Relaxed structures: Al4B3P7

In Al4B3P7, every Al atom was replaced by Ga or In. Each began in the structure of Al4B3P7, and the atoms and the lattice relaxed within its symmetry.

Ga4B3P7 (Imm2), relaxed in PBEsol (VASP):
{"group": "Imm2", "cell": {"a": 3.523, "b": 24.681, "c": 5.149}, "sites": [["B", "2b", 0, 0.5, 0.0004], ["B", "4d", 0, 0.3633, 0.0023], ["Ga", "4d", 0, 0.0715, 0.9987], ["Ga", "4d", 0, 0.2143, 0.0028], ["P", "2a", 0, 0, 0.2905], ["P", "4d", 0, 0.1424, 0.295], ["P", "4d", 0, 0.2973, 0.2208], ["P", "4d", 0, 0.4316, 0.2099]]}

In4B3P7 (Imm2), relaxed in PBEsol (VASP):
{"group": "Imm2", "cell": {"a": 3.636, "b": 25.537, "c": 5.54}, "sites": [["B", "2b", 0, 0.5, 0.9974], ["B", "4d", 0, 0.3662, 0.004], ["In", "4d", 0, 0.0718, 0.9966], ["In", "4d", 0, 0.2145, 0.0086], ["P", "2a", 0, 0, 0.3063], ["P", "4d", 0, 0.1419, 0.3157], ["P", "4d", 0, 0.3029, 0.2105], ["P", "4d", 0, 0.4333, 0.1878]]}

Ga4B3P7 (Imm2), held on the lattice of Al4B3P7, relaxed in r2SCAN (VASP):
{"group": "Imm2", "cell": {"a": 3.537, "b": 24.842, "c": 5.219}, "sites": [["B", "2a", 0, 0, 0.0015], ["B", "4d", 0, 0.1371, 0.0034], ["Ga", "4d", 0, 0.286, 0.0015], ["Ga", "4d", 0, 0.4287, 0.9993], ["P", "2b", 0, 0.5, 0.2892], ["P", "4d", 0, 0.0687, 0.2112], ["P", "4d", 0, 0.2033, 0.2209], ["P", "4d", 0, 0.3577, 0.2933]]}

Ga4B3P7 (Imm2), held on the lattice of Al4B3P7, relaxed in PBEsol (VASP):
{"group": "Imm2", "cell": {"a": 3.518, "b": 24.762, "c": 5.221}, "sites": [["B", "2a", 0, 0, 0.0008], ["B", "4d", 0, 0.1368, 0.0028], ["Ga", "4d", 0, 0.2859, 0.0025], ["Ga", "4d", 0, 0.4286, 0.9991], ["P", "2b", 0, 0.5, 0.2905], ["P", "4d", 0, 0.0685, 0.2097], ["P", "4d", 0, 0.2028, 0.2202], ["P", "4d", 0, 0.3576, 0.295]]}
